Relaxed structures: RuPt

Biaxial strain was applied to RuPt in the (001) plane. Positive strain is tensile. The atoms and the rest of the lattice relaxed, so that the only stress is the imposed one.

RuPt (P4/mmm), relaxed in WC (SIESTA):
{"group": "P4/mmm", "cell": {"a": 2.708, "c": 3.888}, "sites": [["Pt", "1a", 0, 0, 0], ["Ru", "1d", 0.5, 0.5, 0.5]]}

RuPt (P4/mmm), -1.6% biaxial strain in the (001) plane, relaxed in r2SCAN (VASP):
{"group": "P4/mmm", "cell": {"a": 2.671, "c": 3.975}, "sites": [["Pt", "1a", 0, 0, 0], ["Ru", "1d", 0.5, 0.5, 0.5]]}

RuPt (P4/mmm), -1.6% biaxial strain in the (001) plane, relaxed in PBEsol (VASP):
{"group": "P4/mmm", "cell": {"a": 2.656, "c": 3.941}, "sites": [["Pt", "1a", 0, 0, 0], ["Ru", "1d", 0.5, 0.5, 0.5]]}

RuPt (P4/mmm), -1.6% biaxial strain in the (001) plane, relaxed in LDA (GPAW):
{"group": "P4/mmm", "cell": {"a": 2.638, "c": 3.913}, "sites": [["Pt", "1a", 0, 0, 0], ["Ru", "1d", 0.5, 0.5, 0.5]]}

RuPt (P4/mmm), -1.6% biaxial strain in the (001) plane, relaxed in WC (SIESTA):
{"group": "P4/mmm", "cell": {"a": 2.665, "c": 3.955}, "sites": [["Pt", "1a", 0, 0, 0], ["Ru", "1d", 0.5, 0.5, 0.5]]}

RuPt (P4/mmm), -0.8% biaxial strain in the (001) plane, relaxed in r2SCAN (VASP):
{"group": "P4/mmm", "cell": {"a": 2.693, "c": 3.941}, "sites": [["Pt", "1a", 0, 0, 0], ["Ru", "1d", 0.5, 0.5, 0.5]]}

RuPt (P4/mmm), -0.8% biaxial strain in the (001) plane, relaxed in PBEsol (VASP):
{"group": "P4/mmm", "cell": {"a": 2.678, "c": 3.908}, "sites": [["Pt", "1a", 0, 0, 0], ["Ru", "1d", 0.5, 0.5, 0.5]]}

RuPt (P4/mmm), -0.8% biaxial strain in the (001) plane, relaxed in LDA (GPAW):
{"group": "P4/mmm", "cell": {"a": 2.659, "c": 3.879}, "sites": [["Pt", "1a", 0, 0, 0], ["Ru", "1d", 0.5, 0.5, 0.5]]}

RuPt (P4/mmm), -0.8% biaxial strain in the (001) plane, relaxed in WC (SIESTA):
{"group": "P4/mmm", "cell": {"a": 2.686, "c": 3.921}, "sites": [["Pt", "1a", 0, 0, 0], ["Ru", "1d", 0.5, 0.5, 0.5]]}

RuPt (P4/mmm), +0.8% biaxial strain in the (001) plane, relaxed in r2SCAN (VASP):
{"group": "P4/mmm", "cell": {"a": 2.736, "c": 3.875}, "sites": [["Pt", "1a", 0, 0, 0], ["Ru", "1d", 0.5, 0.5, 0.5]]}

RuPt (P4/mmm), +0.8% biaxial strain in the (001) plane, relaxed in PBEsol (VASP):
{"group": "P4/mmm", "cell": {"a": 2.721, "c": 3.845}, "sites": [["Pt", "1a", 0, 0, 0], ["Ru", "1d", 0.5, 0.5, 0.5]]}

RuPt (P4/mmm), +0.8% biaxial strain in the (001) plane, relaxed in LDA (GPAW):
{"group": "P4/mmm", "cell": {"a": 2.702, "c": 3.815}, "sites": [["Pt", "1a", 0, 0, 0], ["Ru", "1d", 0.5, 0.5, 0.5]]}

RuPt (P4/mmm), +0.8% biaxial strain in the (001) plane, relaxed in WC (SIESTA):
{"group": "P4/mmm", "cell": {"a": 2.73, "c": 3.857}, "sites": [["Pt", "1a", 0, 0, 0], ["Ru", "1d", 0.5, 0.5, 0.5]]}

RuPt (P4/mmm), +1.6% biaxial strain in the (001) plane, relaxed in r2SCAN (VASP):
{"group": "P4/mmm", "cell": {"a": 2.758, "c": 3.843}, "sites": [["Pt", "1a", 0, 0, 0], ["Ru", "1d", 0.5, 0.5, 0.5]]}

RuPt (P4/mmm), +1.6% biaxial strain in the (001) plane, relaxed in PBEsol (VASP):
{"group": "P4/mmm", "cell": {"a": 2.742, "c": 3.813}, "sites": [["Pt", "1a", 0, 0, 0], ["Ru", "1d", 0.5, 0.5, 0.5]]}

RuPt (P4/mmm), +1.6% biaxial strain in the (001) plane, relaxed in LDA (GPAW):
{"group": "P4/mmm", "cell": {"a": 2.724, "c": 3.783}, "sites": [["Pt", "1a", 0, 0, 0], ["Ru", "1d", 0.5, 0.5, 0.5]]}

RuPt (P4/mmm), +1.6% biaxial strain in the (001) plane, relaxed in WC (SIESTA):
{"group": "P4/mmm", "cell": {"a": 2.751, "c": 3.824}, "sites": [["Pt", "1a", 0, 0, 0], ["Ru", "1d", 0.5, 0.5, 0.5]]}

RuPt (P4/mmm), +1.6% biaxial strain in the (001) plane, other dimensions held, relaxed in r2SCAN (VASP):
{"group": "P4/mmm", "cell": {"a": 2.758, "c": 3.908}, "sites": [["Pt", "1a", 0, 0, 0], ["Ru", "1d", 0.5, 0.5, 0.5]]}

RuPt (P4/mmm), +1.6% biaxial strain in the (001) plane, other dimensions held, relaxed in PBEsol (VASP):
{"group": "P4/mmm", "cell": {"a": 2.742, "c": 3.876}, "sites": [["Pt", "1a", 0, 0, 0], ["Ru", "1d", 0.5, 0.5, 0.5]]}

RuPt (P4/mmm), +1.6% biaxial strain in the (001) plane, other dimensions held, relaxed in LDA (GPAW):
{"group": "P4/mmm", "cell": {"a": 2.724, "c": 3.847}, "sites": [["Pt", "1a", 0, 0, 0], ["Ru", "1d", 0.5, 0.5, 0.5]]}

RuPt (P4/mmm), +1.6% biaxial strain in the (001) plane, other dimensions held, relaxed in WC (SIESTA):
{"group": "P4/mmm", "cell": {"a": 2.751, "c": 3.888}, "sites": [["Pt", "1a", 0, 0, 0], ["Ru", "1d", 0.5, 0.5, 0.5]]}
